HfTaSnTe6 (P3m1)

This crystal was modelled from HfTaSnSe6 (P3m1; itself made from SnSe2 by substitution) by replacing Se by Te.

The geometry is from r2SCAN+D3(BJ) (VASP, 450 eV cutoff) under symmetry constraints. Single-point runs followed with LDA (GPAW). Values from rev-vdW-DF2 (VASP) follow a separate relaxation.

Computing times, on virtual CPUs of a shared Intel Xeon server
Method | k-points | One run
r2SCAN+D3(BJ) (VASP) | 10×10×2 | not given
r2SCAN+D3(BJ) (GPAW) | 10×10×2 | 12 min on 8 CPUs
rev-vdW-DF2 (VASP) | 10×10×2 | not given
LDA (GPAW) | 10×10×2 | 5.1 min on 2 CPUs
MS2 (VASP) | 10×10×2 | not given
One run is the wall time to compute the 9-atom cell from scratch, at fixed geometry with those k-points, plus any analysis of its bands, orbitals and charges, which differs between methods.

The density of states is a broadened average over interpolated bands, and can be 20% or more from the value at the Fermi level itself.

The crystal is trigonal (P3m1). Its primitive cell in POSCAR format:
HfTaSnTe6
1.0
1.965 -3.4035 0
-3.93 0 0
0 0 -20.3163
Te Sn Hf Ta
6 1 1 1
Direct
0.6667 0.3333 0.7499
0.3333 0.6667 0.9131
0.6667 0.3333 0.418
0.3333 0.6667 0.5768
0.6667 0.3333 0.0916
0.3333 0.6667 0.2507
0 0 0.0022
0 0 0.6634
0 0 0.3343

Property | Method and value
Formation energy (eV/atom) | r2SCAN+D3(BJ) gives −0.467, rev-vdW-DF2 gives −0.366
Volume per atom (Å³) | r2SCAN+D3(BJ) gives 30.19, rev-vdW-DF2 gives 29.69
Density of states at E_F (states/eV per atom) | r2SCAN+D3(BJ) gives 0.42, rev-vdW-DF2 gives 0.60, LDA gives 0.54

It has no band gap in r2SCAN+D3(BJ), and the states at the Fermi level are mainly Ta d and Te p.